Relaxed structures: Co2Ir

Hydrostatic pressure was applied to Co2Ir. The atoms and the lattice relaxed at each pressure.

Co2Ir (I4/mmm), spin-polarized, relaxed in PBEsol (GPAW):
{"group": "I4/mmm", "cell": {"a": 2.603, "c": 10.406}, "sites": [["Co", "4e", 0, 0, 0.1718], ["Ir", "2b", 0, 0, 0.5]]}

Co2Ir (I4/mmm), spin-polarized, relaxed in PW91 (VASP):
{"group": "I4/mmm", "cell": {"a": 2.639, "c": 10.531}, "sites": [["Co", "4e", 0, 0, 0.1722], ["Ir", "2b", 0, 0, 0.5]]}

Co2Ir (I4/mmm), spin-polarized, relaxed in SCAN (VASP):
{"group": "I4/mmm", "cell": {"a": 2.614, "c": 10.254}, "sites": [["Co", "4e", 0, 0, 0.1711], ["Ir", "2b", 0, 0, 0.5]]}

Co2Ir (I4/mmm), at 2.5 GPa, spin-polarized, relaxed in PBEsol (GPAW):
{"group": "I4/mmm", "cell": {"a": 2.596, "c": 10.368}, "sites": [["Co", "4e", 0, 0, 0.1719], ["Ir", "2b", 0, 0, 0.5]]}

Co2Ir (I4/mmm), at 2.5 GPa, spin-polarized, relaxed in PW91 (VASP):
{"group": "I4/mmm", "cell": {"a": 2.631, "c": 10.487}, "sites": [["Co", "4e", 0, 0, 0.1724], ["Ir", "2b", 0, 0, 0.5]]}

Co2Ir (I4/mmm), at 5 GPa, spin-polarized, relaxed in PBEsol (GPAW):
{"group": "I4/mmm", "cell": {"a": 2.589, "c": 10.333}, "sites": [["Co", "4e", 0, 0, 0.1721], ["Ir", "2b", 0, 0, 0.5]]}

Co2Ir (I4/mmm), at 5 GPa, spin-polarized, relaxed in PW91 (VASP):
{"group": "I4/mmm", "cell": {"a": 2.623, "c": 10.445}, "sites": [["Co", "4e", 0, 0, 0.1725], ["Ir", "2b", 0, 0, 0.5]]}

Co2Ir (I4/mmm), at 10 GPa, spin-polarized, relaxed in PBEsol (GPAW):
{"group": "I4/mmm", "cell": {"a": 2.576, "c": 10.269}, "sites": [["Co", "4e", 0, 0, 0.1723], ["Ir", "2b", 0, 0, 0.5]]}

Co2Ir (I4/mmm), at 10 GPa, spin-polarized, relaxed in PW91 (VASP):
{"group": "I4/mmm", "cell": {"a": 2.609, "c": 10.369}, "sites": [["Co", "4e", 0, 0, 0.1728], ["Ir", "2b", 0, 0, 0.5]]}

Co2Ir (I4/mmm), at 10 GPa, spin-polarized, relaxed in SCAN (VASP):
{"group": "I4/mmm", "cell": {"a": 2.584, "c": 10.161}, "sites": [["Co", "4e", 0, 0, 0.1717], ["Ir", "2b", 0, 0, 0.5]]}
